Relaxed structures: BaZn2O3

The amount of In in BaZn2O3 was varied, by putting it in place of one Zn atom in cells of 54, 30 and 12 atoms. In each cell the atoms and the lattice relaxed.

BaZn2O3 (Immm), relaxed in PBEsol+U (Quantum ESPRESSO):
{"group": "Immm", "cell": {"a": 3.516, "b": 4.305, "c": 10.504}, "sites": [["Ba", "2a", 0, 0, 0], ["O", "2c", 0, 0, 0.5], ["O", "4j", 0, 0.5, 0.2877], ["Zn", "4i", 0, 0, 0.3112]]}

BaZn2O3 (Immm), relaxed in GAM (VASP):
{"group": "Immm", "cell": {"a": 3.583, "b": 4.433, "c": 10.805}, "sites": [["Ba", "2a", 0, 0, 0], ["O", "2c", 0, 0, 0.5], ["O", "4j", 0, 0.5, 0.2881], ["Zn", "4i", 0, 0, 0.3109]]}

BaZn2O3 (Immm), relaxed in r2SCAN+D3(BJ) (our DFT code):
{"group": "Immm", "cell": {"a": 3.516, "b": 4.293, "c": 10.434}, "sites": [["Ba", "2a", 0, 0, 0], ["O", "2c", 0, 0, 0.5], ["O", "4j", 0, 0.5, 0.2859], ["Zn", "4i", 0, 0, 0.3111]]}

In substituting for Zn in BaZn2O3 (Immm), 5.56% In, relaxed in r2SCAN (our DFT code):
{"group": "Imm2", "cell": {"a": 10.62, "b": 12.985, "c": 10.584}, "sites": [["Ba", "2b", 0, 0.5, 0.6572], ["Ba", "4c", 0.1665, 0, 0.1661], ["Ba", "4d", 0, 0.1658, 0.6662], ["Ba", "8e", 0.1686, 0.3295, 0.1707], ["In", "2b", 0, 0.5, 0.975], ["O", "2a", 0, 0, 0.3804], ["O", "2a", 0, 0, 0.9518], ["O", "2b", 0, 0.5, 0.1718], ["O", "4c", 0.1675, 0.5, 0.4539], ["O", "4c", 0.168, 0, 0.6669], ["O", "4c", 0.1727, 0.5, 0.8734], ["O", "4d", 0, 0.1672, 0.1667], ["O", "4d", 0, 0.3336, 0.9524], ["O", "4d", 0, 0.3338, 0.381], ["O", "8e", 0.1662, 0.1672, 0.8808], ["O", "8e", 0.1664, 0.1669, 0.4536], ["O", "8e", 0.1666, 0.3329, 0.6665], ["Zn", "2b", 0, 0.5, 0.3583], ["Zn", "4c", 0.1648, 0, 0.4787], ["Zn", "4c", 0.1674, 0, 0.8552], ["Zn", "4d", 0, 0.164, 0.978], ["Zn", "4d", 0, 0.1659, 0.3563], ["Zn", "8e", 0.1665, 0.3329, 0.4782], ["Zn", "8e", 0.1699, 0.3301, 0.8543]]}

In substituting for Zn in BaZn2O3 (Immm), 5.56% In, relaxed in PBEsol (our DFT code):
{"group": "Imm2", "cell": {"a": 10.514, "b": 12.955, "c": 10.551}, "sites": [["Ba", "2b", 0, 0.5, 0.6573], ["Ba", "4c", 0.1664, 0, 0.1659], ["Ba", "4d", 0, 0.1658, 0.6662], ["Ba", "8e", 0.1687, 0.3294, 0.1708], ["In", "2b", 0, 0.5, 0.9754], ["O", "2a", 0, 0, 0.3781], ["O", "2a", 0, 0, 0.9538], ["O", "2b", 0, 0.5, 0.1722], ["O", "4c", 0.1675, 0.5, 0.456], ["O", "4c", 0.1679, 0, 0.6669], ["O", "4c", 0.173, 0.5, 0.8712], ["O", "4d", 0, 0.1674, 0.1667], ["O", "4d", 0, 0.3332, 0.954], ["O", "4d", 0, 0.3337, 0.379], ["O", "8e", 0.1663, 0.1671, 0.8789], ["O", "8e", 0.1664, 0.1668, 0.4557], ["O", "8e", 0.1667, 0.3329, 0.6664], ["Zn", "2b", 0, 0.5, 0.3582], ["Zn", "4c", 0.1647, 0, 0.4792], ["Zn", "4c", 0.1674, 0, 0.8548], ["Zn", "4d", 0, 0.1641, 0.9784], ["Zn", "4d", 0, 0.1659, 0.3558], ["Zn", "8e", 0.1665, 0.3329, 0.4786], ["Zn", "8e", 0.17, 0.3302, 0.8539]]}

In substituting for Zn in BaZn2O3 (Immm), 5.56% In, relaxed in GAM (VASP):
{"group": "Imm2", "cell": {"a": 10.789, "b": 13.373, "c": 10.901}, "sites": [["Ba", "2b", 0, 0.5, 0.6574], ["Ba", "4c", 0.1674, 0, 0.1673], ["Ba", "4d", 0, 0.1655, 0.666], ["Ba", "8e", 0.1685, 0.3288, 0.17], ["In", "2b", 0, 0.5, 0.9753], ["O", "2a", 0, 0, 0.3785], ["O", "2a", 0, 0, 0.954], ["O", "2b", 0, 0.5, 0.1699], ["O", "4c", 0.1673, 0, 0.6671], ["O", "4c", 0.1678, 0.5, 0.4562], ["O", "4c", 0.1719, 0.5, 0.8729], ["O", "4d", 0, 0.1674, 0.1665], ["O", "4d", 0, 0.3347, 0.3783], ["O", "4d", 0, 0.3361, 0.9549], ["O", "8e", 0.1657, 0.1681, 0.8788], ["O", "8e", 0.1662, 0.1671, 0.4554], ["O", "8e", 0.1671, 0.3328, 0.6664], ["Zn", "2b", 0, 0.5, 0.3569], ["Zn", "4c", 0.1651, 0, 0.479], ["Zn", "4c", 0.1679, 0, 0.8551], ["Zn", "4d", 0, 0.1625, 0.9782], ["Zn", "4d", 0, 0.1654, 0.3563], ["Zn", "8e", 0.1663, 0.3328, 0.478], ["Zn", "8e", 0.1693, 0.3296, 0.8545]]}

In substituting for Zn in BaZn2O3 (Immm), 5.56% In, relaxed in r2SCAN+D3(BJ) (our DFT code):
{"group": "Imm2", "cell": {"a": 10.569, "b": 12.937, "c": 10.551}, "sites": [["Ba", "2b", 0, 0.5, 0.6575], ["Ba", "4c", 0.1665, 0, 0.1659], ["Ba", "4d", 0, 0.1659, 0.6662], ["Ba", "8e", 0.1685, 0.3297, 0.1708], ["In", "2b", 0, 0.5, 0.9751], ["O", "2a", 0, 0, 0.3798], ["O", "2a", 0, 0, 0.9523], ["O", "2b", 0, 0.5, 0.172], ["O", "4c", 0.1675, 0.5, 0.4544], ["O", "4c", 0.1681, 0, 0.6668], ["O", "4c", 0.1727, 0.5, 0.8728], ["O", "4d", 0, 0.1672, 0.1667], ["O", "4d", 0, 0.3333, 0.9527], ["O", "4d", 0, 0.3337, 0.3806], ["O", "8e", 0.1663, 0.1671, 0.8803], ["O", "8e", 0.1664, 0.1669, 0.4541], ["O", "8e", 0.1665, 0.3329, 0.6665], ["Zn", "2b", 0, 0.5, 0.3585], ["Zn", "4c", 0.1648, 0, 0.4787], ["Zn", "4c", 0.1674, 0, 0.8551], ["Zn", "4d", 0, 0.1641, 0.9781], ["Zn", "4d", 0, 0.1659, 0.3562], ["Zn", "8e", 0.1665, 0.3329, 0.4783], ["Zn", "8e", 0.1699, 0.3301, 0.8542]]}

In substituting for Zn in BaZn2O3 (Immm), 10% In, relaxed in r2SCAN (our DFT code):
30
Lattice="5.3208 2.1702 -5.3366 5.3208 2.1702 5.3366 7.0943 -4.3401 0" pbc="T T T"
Zn 7.148 0.034 -3.339
Zn 10.642 0 -3.29
O 7.094 2.17 -3.064
O 10.644 -2.172 -3.041
O 5.325 0.006 -2.3
O 8.869 0.008 -2.248
O 12.414 -0.008 -2.248
Zn 8.874 -2.18 -2.001
Zn 12.42 -2.161 -2.01
Zn 8.863 2.161 -2.01
Ba 10.642 0 -0.092
O 8.86 -2.178 -0.002
Ba 7.12 0.035 0.03
Ba 14.163 -0.035 0.03
Ba 3.533 0.068 0.04
O 5.324 2.152 -0.002
O 8.865 2.188 -0.002
O 12.423 2.178 -0.002
Ba 10.656 4.272 0.04
O 5.321 -2.17 0.066
Zn 8.814 -2.204 1.998
Zn 5.357 2.12 2.009
Zn 8.831 2.22 2.009
O 8.798 0 2.195
O 12.485 0.001 2.195
O 5.318 0.002 2.296
O 10.637 -2.176 3.037
O 7.094 2.17 3.077
Zn 7.089 0.01 3.335
In 10.642 0 3.294

In substituting for Zn in BaZn2O3 (Immm), 10% In, relaxed in PBEsol (our DFT code):
30
Lattice="5.2665 2.1651 -5.3199 5.2665 2.1651 5.3199 7.0219 -4.33 0" pbc="T T T"
Zn 7.075 0.033 -3.333
Zn 10.533 0 -3.28
O 10.536 -2.163 -3.053
O 7.022 2.165 -3.074
O 5.27 0.011 -2.276
O 8.776 0.007 -2.219
O 12.29 -0.007 -2.219
Zn 8.785 -2.175 -1.99
Zn 12.294 -2.154 -1.999
Zn 8.772 2.155 -1.999
Ba 10.533 0 -0.092
O 8.773 -2.172 -0.001
Ba 7.046 0.036 0.028
Ba 14.02 -0.036 0.028
Ba 3.496 0.071 0.042
O 5.27 2.147 -0.002
O 8.775 2.183 -0.002
O 12.293 2.172 -0.001
Ba 10.548 4.26 0.042
O 5.266 -2.165 0.069
Zn 8.725 -2.197 1.987
Zn 5.304 2.117 1.998
Zn 8.74 2.214 1.998
O 8.704 0 2.166
O 12.362 0.001 2.166
O 5.263 -0.001 2.267
O 10.529 -2.176 3.044
O 7.022 2.165 3.089
Zn 7.015 0.01 3.33
In 10.533 0 3.288

In substituting for Zn in BaZn2O3 (Immm), 10% In, relaxed in GAM (VASP):
30
Lattice="5.4145 2.2321 -5.4935 5.4145 2.2321 5.4935 7.2198 -4.4653 0" pbc="T T T"
Zn 7.273 0.036 -3.434
Zn 10.829 -0.001 -3.401
O 10.838 -2.249 -3.153
O 7.219 2.232 -3.173
O 5.424 -0.023 -2.342
O 9.034 0.008 -2.298
O 12.625 -0.01 -2.298
Zn 9.032 -2.251 -2.061
Zn 12.641 -2.215 -2.072
Zn 9.018 2.214 -2.072
Ba 10.829 -0.001 -0.094
O 9.029 -2.242 0
Ba 7.253 0.039 0.036
Ba 14.406 -0.04 0.036
Ba 3.596 0.085 0.034
O 5.422 2.209 -0.005
O 12.629 2.241 0
O 9.017 2.255 -0.005
Ba 10.843 4.379 0.034
O 5.415 -2.233 0.051
Zn 8.971 -2.269 2.06
Zn 5.446 2.176 2.072
Zn 8.993 2.288 2.072
O 5.406 0.016 2.34
O 8.961 0 2.256
O 12.697 -0.001 2.256
O 10.82 -2.21 3.152
O 7.219 2.232 3.185
Zn 7.212 0.017 3.433
In 10.829 -0.001 3.394

In substituting for Zn in BaZn2O3 (Immm), 10% In, relaxed in r2SCAN+D3(BJ) (our DFT code):
30
Lattice="5.2915 2.1626 -5.3196 5.2915 2.1626 5.3196 7.0552 -4.3248 0" pbc="T T T"
Zn 7.107 0.034 -3.33
Zn 10.583 0 -3.278
O 7.055 2.163 -3.058
O 10.586 -2.164 -3.037
O 5.297 0.008 -2.287
O 8.818 0.006 -2.238
O 12.347 -0.005 -2.238
Zn 8.825 -2.172 -1.994
Zn 12.352 -2.153 -2.002
Zn 8.814 2.153 -2.002
Ba 10.583 0 -0.089
O 8.809 -2.169 -0.001
Ba 7.078 0.034 0.028
Ba 14.087 -0.034 0.028
Ba 3.514 0.065 0.04
O 5.294 2.147 -0.003
O 8.817 2.178 -0.003
O 12.357 2.169 -0.001
Ba 10.597 4.26 0.04
O 5.291 -2.162 0.068
Zn 8.767 -2.196 1.989
Zn 5.329 2.114 2
Zn 8.782 2.211 2
O 8.751 0.002 2.182
O 12.415 -0.001 2.182
O 5.288 0.002 2.282
O 10.577 -2.17 3.033
O 7.055 2.163 3.074
Zn 7.049 0.01 3.326
In 10.583 0 3.286

In substituting for Zn in BaZn2O3 (Immm), 10% In, relaxed in HSE06 (our DFT code):
30
Lattice="5.3008 2.1772 -5.3483 5.3008 2.1772 5.3483 7.0673 -4.3534 0" pbc="T T T"
Zn 7.118 0.034 -3.344
Zn 10.601 0.001 -3.3
O 10.605 -2.18 -3.062
O 7.068 2.177 -3.081
O 5.304 -0.004 -2.289
O 8.838 0.009 -2.241
O 12.365 -0.007 -2.241
Zn 8.84 -2.188 -2.007
Zn 12.373 -2.165 -2.016
Zn 8.83 2.166 -2.016
Ba 10.601 0.001 -0.092
O 8.833 -2.186 -0.001
Ba 7.094 0.036 0.03
Ba 14.109 -0.035 0.03
Ba 3.519 0.07 0.038
O 5.307 2.158 -0.003
O 8.828 2.196 -0.003
O 12.369 2.188 -0.001
Ba 10.617 4.285 0.038
O 5.301 -2.177 0.058
Zn 8.783 -2.21 2.004
Zn 5.334 2.127 2.014
Zn 8.801 2.228 2.014
O 8.774 -0.003 2.194
O 12.428 0.005 2.194
O 5.296 0.004 2.286
O 10.597 -2.172 3.059
O 7.068 2.177 3.089
Zn 7.062 0.012 3.342
In 10.601 0.001 3.304

In substituting for Zn in BaZn2O3 (Immm), 25% In, relaxed in r2SCAN (our DFT code):
12
Lattice="3.551 4.3816 0 3.5498 -4.3806 0 -1.7755 -2.1908 -5.4985" pbc="T T T"
O 3.55 0.001 -5.393
Ba 1.776 2.191 -5.422
Zn 0 0 -3.466
Zn 3.55 0.001 -3.407
O 3.607 -2.236 -3.263
O -0.057 -2.145 -3.263
O 1.798 0.027 -2.318
O 5.303 -0.026 -2.318
In 1.775 -2.19 -2.071
Zn 1.776 2.191 -2.053
Ba 3.55 0.001 -0.003
O 1.776 2.191 -0.015

In substituting for Zn in BaZn2O3 (Immm), 25% In, relaxed in PBEsol (our DFT code):
12
Lattice="3.5163 4.3698 0 3.5138 -4.3678 0 -1.7582 -2.1849 -5.4758" pbc="T T T"
O 3.515 0.001 -5.373
Ba 1.758 2.185 -5.4
Zn 0 0 -3.456
Zn 3.515 0.001 -3.394
O 3.573 -2.221 -3.27
O -0.06 -2.147 -3.27
O 1.773 0.033 -2.289
O 5.257 -0.031 -2.289
In 1.757 -2.184 -2.061
Zn 1.758 2.185 -2.037
Ba 3.515 0.001 -0.003
O 1.758 2.185 -0.011

In substituting for Zn in BaZn2O3 (Immm), 25% In, relaxed in PBEsol+U (Quantum ESPRESSO):
12
Lattice="3.5343 4.3721 0 3.5311 -4.3695 0 -1.7672 -2.1861 -5.4935" pbc="T T T"
O 3.533 0.001 -5.408
Ba 1.767 2.186 -5.423
Zn 0 0 -3.46
Zn 3.533 0.001 -3.407
O -0.05 -2.16 -3.272
O 3.581 -2.21 -3.272
O 1.776 0.026 -2.294
O 5.29 -0.023 -2.294
In 1.766 -2.185 -2.071
Zn 1.767 2.186 -2.047
Ba 3.533 0.001 -0.006
O 1.767 2.186 -0.008

In substituting for Zn in BaZn2O3 (Immm), 25% In, relaxed in GAM (VASP):
12
Lattice="3.6386 4.5036 0 3.644 -4.508 0 -1.8193 -2.2518 -5.6443" pbc="T T T"
O 3.641 -0.002 -5.543
Ba 1.819 2.252 -5.55
Zn 0 0 -3.554
Zn 3.641 -0.002 -3.507
O 3.711 -2.359 -3.342
O -0.067 -2.149 -3.342
O 1.891 -0.006 -2.365
O 5.391 0.001 -2.365
In 1.822 -2.254 -2.135
Zn 1.819 2.252 -2.108
Ba 3.641 -0.002 -0.02
O 1.819 2.252 -0.034

In substituting for Zn in BaZn2O3 (Immm), 25% In, relaxed in r2SCAN+D3(BJ) (our DFT code):
12
Lattice="3.5293 4.3669 0 3.5275 -4.3655 0 -1.7647 -2.1834 -5.4819" pbc="T T T"
O 3.528 0.001 -5.377
Ba 1.765 2.183 -5.412
Zn 0 0 -3.457
Zn 3.528 0.001 -3.396
O 3.583 -2.22 -3.259
O -0.056 -2.145 -3.259
O 1.78 0.029 -2.304
O 5.276 -0.028 -2.304
In 1.764 -2.183 -2.062
Zn 1.765 2.183 -2.046
Ba 3.528 0.001 -0.002
O 1.765 2.183 -0.013
